Relaxed structures: CaGe2O5

Biaxial strain was applied to CaGe2O5 in the (100) plane. Positive strain is tensile. The atoms and the rest of the lattice relaxed, so that the only stress is the imposed one.

CaGe2O5 (C2/c), relaxed in r2SCAN (VASP):
{"group": "C2/c", "cell": {"a": 6.565, "b": 8.809, "c": 6.896, "beta": 113.17}, "sites": [["Ca", "4e", 0, 0.3293, 0.75], ["Ge", "4a", 0, 0, 0], ["Ge", "4e", 0, 0.3149, 0.25], ["O", "4e", 0, 0.0688, 0.75], ["O", "8f", 0.1055, 0.2017, 0.1015], ["O", "8f", 0.1935, 0.4398, 0.427]]}

CaGe2O5 (C2/c), -2.4% biaxial strain in the (100) plane, relaxed in r2SCAN (VASP):
{"group": "C2/c", "cell": {"a": 6.577, "b": 8.598, "c": 6.731, "beta": 111.9}, "sites": [["Ca", "4e", 0, 0.3329, 0.75], ["Ge", "4a", 0, 0, 0], ["Ge", "4e", 0, 0.3158, 0.25], ["O", "4e", 0, 0.071, 0.75], ["O", "8f", 0.1108, 0.2012, 0.1024], ["O", "8f", 0.1932, 0.4377, 0.4342]]}

CaGe2O5 (C2/c), -2.4% biaxial strain in the (100) plane, relaxed in PBEsol (VASP):
{"group": "C2/c", "cell": {"a": 6.577, "b": 8.593, "c": 6.731, "beta": 112.02}, "sites": [["Ca", "4e", 0, 0.3334, 0.75], ["Ge", "4a", 0, 0, 0], ["Ge", "4e", 0, 0.3156, 0.25], ["O", "4e", 0, 0.073, 0.75], ["O", "8f", 0.1125, 0.2017, 0.1023], ["O", "8f", 0.1923, 0.4385, 0.436]]}

CaGe2O5 (C2/c), -1.2% biaxial strain in the (100) plane, relaxed in r2SCAN (VASP):
{"group": "C2/c", "cell": {"a": 6.572, "b": 8.704, "c": 6.813, "beta": 112.56}, "sites": [["Ca", "4e", 0, 0.3312, 0.75], ["Ge", "4a", 0, 0, 0], ["Ge", "4e", 0, 0.3152, 0.25], ["O", "4e", 0, 0.0698, 0.75], ["O", "8f", 0.1081, 0.2014, 0.1019], ["O", "8f", 0.1934, 0.4387, 0.4305]]}

CaGe2O5 (C2/c), -1.2% biaxial strain in the (100) plane, relaxed in PBEsol (VASP):
{"group": "C2/c", "cell": {"a": 6.57, "b": 8.698, "c": 6.813, "beta": 112.66}, "sites": [["Ca", "4e", 0, 0.3315, 0.75], ["Ge", "4a", 0, 0, 0], ["Ge", "4e", 0, 0.3152, 0.25], ["O", "4e", 0, 0.0719, 0.75], ["O", "8f", 0.1097, 0.202, 0.1017], ["O", "8f", 0.1925, 0.4396, 0.4323]]}

CaGe2O5 (C2/c), +1.2% biaxial strain in the (100) plane, relaxed in r2SCAN (VASP):
{"group": "C2/c", "cell": {"a": 6.559, "b": 8.915, "c": 6.979, "beta": 113.76}, "sites": [["Ca", "4e", 0, 0.3275, 0.75], ["Ge", "4a", 0, 0, 0], ["Ge", "4e", 0, 0.3147, 0.25], ["O", "4e", 0, 0.068, 0.75], ["O", "8f", 0.103, 0.2021, 0.1014], ["O", "8f", 0.1935, 0.4409, 0.4236]]}

CaGe2O5 (C2/c), +1.2% biaxial strain in the (100) plane, relaxed in PBEsol (VASP):
{"group": "C2/c", "cell": {"a": 6.555, "b": 8.91, "c": 6.979, "beta": 113.86}, "sites": [["Ca", "4e", 0, 0.3276, 0.75], ["Ge", "4a", 0, 0, 0], ["Ge", "4e", 0, 0.315, 0.25], ["O", "4e", 0, 0.07, 0.75], ["O", "8f", 0.1045, 0.2028, 0.1011], ["O", "8f", 0.1925, 0.4422, 0.4252]]}

CaGe2O5 (C2/c), +2.4% biaxial strain in the (100) plane, relaxed in r2SCAN (VASP):
{"group": "C2/c", "cell": {"a": 6.55, "b": 9.021, "c": 7.062, "beta": 114.3}, "sites": [["Ca", "4e", 0, 0.3257, 0.75], ["Ge", "4a", 0, 0, 0], ["Ge", "4e", 0, 0.3148, 0.25], ["O", "4e", 0, 0.0672, 0.75], ["O", "8f", 0.1006, 0.2027, 0.1013], ["O", "8f", 0.1935, 0.4422, 0.4204]]}

CaGe2O5 (C2/c), +2.4% biaxial strain in the (100) plane, relaxed in PBEsol (VASP):
{"group": "C2/c", "cell": {"a": 6.547, "b": 9.015, "c": 7.062, "beta": 114.41}, "sites": [["Ca", "4e", 0, 0.3256, 0.75], ["Ge", "4a", 0, 0, 0], ["Ge", "4e", 0, 0.3151, 0.25], ["O", "4e", 0, 0.0693, 0.75], ["O", "8f", 0.102, 0.2034, 0.101], ["O", "8f", 0.1924, 0.4435, 0.4219]]}

CaGe2O5 (C2/c), +2.4% biaxial strain in the (100) plane, other dimensions held, relaxed in r2SCAN (VASP):
{"group": "C2/c", "cell": {"a": 6.59, "b": 9.021, "c": 7.062, "beta": 113.67}, "sites": [["Ca", "4e", 0, 0.3256, 0.75], ["Ge", "4a", 0, 0, 0], ["Ge", "4e", 0, 0.3154, 0.25], ["O", "4e", 0, 0.0667, 0.75], ["O", "8f", 0.1001, 0.2026, 0.1006], ["O", "8f", 0.1934, 0.4421, 0.4191]]}

CaGe2O5 (C2/c), +2.4% biaxial strain in the (100) plane, other dimensions held, relaxed in PBEsol (VASP):
{"group": "C2/c", "cell": {"a": 6.588, "b": 9.015, "c": 7.062, "beta": 113.77}, "sites": [["Ca", "4e", 0, 0.3255, 0.75], ["Ge", "4a", 0, 0, 0], ["Ge", "4e", 0, 0.3158, 0.25], ["O", "4e", 0, 0.0688, 0.75], ["O", "8f", 0.1014, 0.2034, 0.1004], ["O", "8f", 0.1923, 0.4436, 0.4205]]}
